Nd2MnO4 (I4/mmm)

This crystal was modelled from Nd2CuO4 (I4/mmm) by replacing Cu by Mn.

Method
Our DFT code relaxed the cell in PBE, with our DFT code's soft PAW datasets, plane waves to 420 eV, Gaussian smearing of 0.1 eV. That geometry also served for LDA+U (VASP; U = 6 eV on Nd f). A copy was also relaxed with the machine-learned potential SevenNet-0.

Computing times, on virtual CPUs of a shared Intel Xeon (Granite Rapids) server
Method | k-points | One run
PBE (our DFT code) | 10×10×10 | 82 s on 4 CPUs
r2SCAN (our DFT code) | 10×10×10 | 2 min on 4 CPUs
SevenNet-0 | n/a | under 1 s on 1 CPU
One run is the wall time to compute the 7-atom cell from scratch, at fixed geometry with those k-points, plus any analysis of its bands, orbitals and charges, which differs between methods.

A machine-learned potential finds that this structure, once disturbed, distorts and gains at least 18 meV per atom. PBE often misses the gap of magnetic compounds like this one. The formation energy's elemental references include antiferromagnetic fcc Mn. PBE: Without U the 4f levels lie too near the Fermi level. LDA+U: An open 4f shell can settle in one of several states. The spins were started parallel, and another order may lie lower.

Structure
The crystal is tetragonal (I4/mmm). Its primitive cell in extended XYZ format, in Å:
7
Lattice="0 0 3.9178 -3.9178 0 0 1.9589 -6.2945 1.9589" pbc="T T T"
O -1.959 -3.147 3.918
O 0 -3.147 1.959
O 0 0 1.959
O -1.959 0 0
Mn 0 0 0
Nd 0 -4.385 3.918
Nd -1.959 -1.91 1.959

Properties
Property | Method and value
Formation energy (eV/atom) | PBE gives −2.723
Spin moment per atom (μB) | PBE gives 1.31, LDA+U gives 1.36
Volume per atom (Å³) | PBE gives 13.80, SevenNet-0 gives 14.46
Bulk modulus (GPa) | SevenNet-0 gives 122

It has no band gap in PBE, and the states at the Fermi level are mainly Nd f.

Stability
At 0 K, SevenNet-0 finds it unstable, with imaginary vibration in a supercell of 56 atoms (down to 134i cm⁻¹).